Relaxed structures: Ca6ZnAl

One point defect at a time was put into Ca6ZnAl: Al vacancy; Ca vacancy (12-fold site); Ca vacancy (13-fold site). The perfect cell has 32 atoms. Its lattice was held, and the atoms relaxed.

Ca6ZnAl (C2/m), relaxed in r2SCAN:
{"group": "C2/m", "cell": {"a": 7.543, "b": 7.543, "c": 10.241, "beta": 111.61}, "sites": [["Al", "2b", 0, 0.5, 0], ["Ca", "4i", 0.2485, 0.5, 0.4972], ["Ca", "8j", 0.1563, 0.2501, 0.8127], ["Zn", "2a", 0, 0, 0]]}

Ca6ZnAl (C2/m), relaxed in PBEsol:
{"group": "C2/m", "cell": {"a": 7.453, "b": 7.453, "c": 10.018, "beta": 111.84}, "sites": [["Al", "2b", 0, 0.5, 0], ["Ca", "4i", 0.2481, 0.5, 0.4964], ["Ca", "8j", 0.155, 0.25, 0.8102], ["Zn", "2a", 0, 0, 0]]}

A neutral Al vacancy in Ca6ZnAl (C2/m), 32-atom cell, relaxed in r2SCAN:
{"group": "C2/m", "cell": {"a": 15.085, "b": 15.085, "c": 10.241, "beta": 111.61}, "sites": [["Al", "2b", 0, 0.5, 0], ["Al", "4e", 0.25, 0.25, 0], ["Ca", "4i", 0.1245, 0, 0.5033], ["Ca", "4i", 0.1253, 0.5, 0.4964], ["Ca", "8j", 0.0786, 0.3747, 0.8112], ["Ca", "8j", 0.0788, 0.1256, 0.814], ["Ca", "8j", 0.1252, 0.2487, 0.501], ["Ca", "8j", 0.1721, 0.3743, 0.1875], ["Ca", "8j", 0.1729, 0.1255, 0.1886], ["Zn", "4g", 0, 0.252, 0], ["Zn", "4i", 0.249, 0.5, 0.0027]]}

A neutral Al vacancy in Ca6ZnAl (C2/m), 32-atom cell, relaxed in PBEsol:
{"group": "C2/m", "cell": {"a": 14.907, "b": 14.907, "c": 10.018, "beta": 111.84}, "sites": [["Al", "2b", 0, 0.5, 0], ["Al", "4e", 0.25, 0.25, 0], ["Ca", "4i", 0.1246, 0, 0.5034], ["Ca", "4i", 0.1251, 0.5, 0.496], ["Ca", "8j", 0.0779, 0.3747, 0.809], ["Ca", "8j", 0.078, 0.1253, 0.8126], ["Ca", "8j", 0.1255, 0.2488, 0.5024], ["Ca", "8j", 0.1726, 0.3743, 0.1897], ["Ca", "8j", 0.173, 0.1252, 0.1902], ["Zn", "4g", 0, 0.2528, 0], ["Zn", "4i", 0.2481, 0.5, 0.0026]]}

A neutral Ca vacancy (12-fold site) in Ca6ZnAl (C2/m), 32-atom cell, relaxed in r2SCAN:
31
Lattice="2.6667 2.6667 9.5215 0 10.6667 0 -10.6667 0 0" pbc="T T T"
Al -2.673 2.673 0.014
Zn -5.336 5.331 0.037
Al -7.994 7.993 0.014
Al -2.681 7.986 0.075
Ca 0.012 2.669 1.714
Ca -7.998 10.679 1.714
Ca -5.346 2.656 1.81
Ca -8.011 5.32 1.81
Ca 0.007 8 1.752
Ca -2.666 10.674 1.752
Ca -2.654 5.324 1.85
Ca -5.342 8.013 1.85
Ca -8.163 2.503 4.746
Ca -2.503 2.505 4.734
Ca -8.162 8.164 4.734
Ca -2.507 8.159 4.735
Ca -5.339 5.327 4.788
Ca 0.004 5.333 4.787
Ca -5.334 10.671 4.787
Ca -5.328 2.648 7.678
Ca -8.018 5.338 7.678
Ca -2.65 5.339 7.707
Ca -5.328 8.016 7.707
Ca -0.003 2.654 7.775
Ca -0.005 8.01 7.8
Ca -8.013 10.664 7.775
Ca -2.657 10.661 7.8
Zn -7.98 2.686 9.437
Zn -2.675 2.676 9.514
Al -5.331 5.335 9.463
Zn -7.991 7.992 9.514

A neutral Ca vacancy (12-fold site) in Ca6ZnAl (C2/m), 32-atom cell, relaxed in PBEsol:
31
Lattice="2.6352 2.6352 9.2996 0 10.5406 0 -10.5406 0 0" pbc="T T T"
Al -2.641 2.642 0.006
Zn -5.275 5.266 0.033
Al -7.899 7.9 0.006
Al -2.647 7.894 0.093
Ca 0.011 2.632 1.707
Ca 0.013 7.912 1.74
Ca -7.908 10.551 1.707
Ca -2.629 10.553 1.74
Ca -5.282 2.624 1.792
Ca -7.917 5.258 1.792
Ca -2.623 5.256 1.827
Ca -5.285 7.917 1.827
Ca -8.04 2.5 4.631
Ca -2.5 2.503 4.622
Ca -8.038 8.041 4.622
Ca -2.505 8.035 4.609
Ca -5.276 5.265 4.683
Ca 0.004 5.27 4.683
Ca -5.271 10.545 4.683
Ca -5.263 2.619 7.481
Ca -7.921 5.278 7.481
Ca -2.619 5.277 7.505
Ca -5.264 7.921 7.505
Ca -0.005 2.615 7.563
Ca -0.007 7.924 7.583
Ca -7.926 10.536 7.563
Ca -2.617 10.533 7.583
Zn -7.89 2.651 9.207
Al -5.267 5.274 9.25
Zn -2.642 2.641 9.294
Zn -7.899 7.899 9.294

A neutral Ca vacancy (13-fold site) in Ca6ZnAl (C2/m), 32-atom cell, relaxed in r2SCAN:
31
Lattice="2.6667 2.6667 9.5215 0 10.6667 0 -10.6667 0 0" pbc="T T T"
Al -2.531 2.659 0.018
Zn -5.344 5.52 0.027
Zn -5.33 10.475 0.004
Ca -5.342 2.653 1.699
Ca -2.569 5.409 1.735
Ca -8.106 10.593 1.743
Ca -8.09 5.402 1.759
Ca -2.55 10.586 1.763
Ca 0.01 2.66 1.882
Ca -5.334 8.012 1.894
Ca -2.7 2.649 4.654
Ca -7.964 2.669 4.706
Ca -5.297 5.354 4.72
Ca -2.605 8.016 4.715
Ca -0.034 5.29 4.816
Ca -8.051 8.009 4.764
Ca -5.4 10.647 4.785
Ca 0.08 10.723 4.931
Ca -8 5.336 7.571
Ca -2.685 10.66 7.585
Ca -5.323 2.668 7.711
Ca -0.018 2.681 7.74
Ca -5.323 7.998 7.717
Ca -0.018 7.987 7.736
Ca -2.674 5.336 7.761
Ca -8 10.665 8.298
Zn -7.998 2.99 9.408
Zn -7.986 7.676 9.429
Al -5.47 5.337 9.517
Al -5.096 10.663 9.494
Al -0.253 10.675 9.47

A neutral Ca vacancy (13-fold site) in Ca6ZnAl (C2/m), 32-atom cell, relaxed in PBEsol:
31
Lattice="2.6352 2.6352 9.2996 0 10.5406 0 -10.5406 0 0" pbc="T T T"
Al -7.97 2.631 0.006
Al -2.571 2.632 0.027
Zn -5.274 5.355 0.043
Zn -5.277 10.452 0.022
Ca -5.279 2.623 1.722
Ca -7.972 5.318 1.747
Ca -2.566 5.32 1.736
Ca -7.987 10.488 1.736
Ca -2.548 10.484 1.748
Ca 0.008 2.632 1.804
Ca -5.273 7.914 1.81
Ca -7.888 2.628 4.611
Ca -2.652 2.624 4.56
Ca -5.255 5.292 4.628
Ca -7.949 7.917 4.633
Ca -2.583 7.915 4.588
Ca -0.015 5.243 4.695
Ca -5.309 10.517 4.681
Ca 0.043 10.577 4.78
Ca -5.252 2.64 7.514
Ca -0.021 2.647 7.542
Ca -7.906 5.28 7.453
Ca -2.636 5.275 7.548
Ca -5.254 7.9 7.524
Ca -0.02 7.894 7.542
Ca -2.643 10.533 7.474
Ca -7.904 10.54 7.86
Zn -7.896 2.829 9.199
Zn -7.9 7.724 9.232
Al -5.151 10.541 9.285
Al -0.128 10.54 9.277
